Relaxed structures: Cr

In pure Cr, every Cr atom was replaced by Ti, Mn, Fe or Co. Each began in the structure of Cr, and the atoms and the lattice relaxed within its symmetry.

Mn (Im-3m), spin-polarized, unstable to distortion according to a learned potential, relaxed in LDA (VASP):
{"group": "Im-3m", "cell": {"a": 2.726}, "sites": [["Mn", "2a", 0, 0, 0]]}
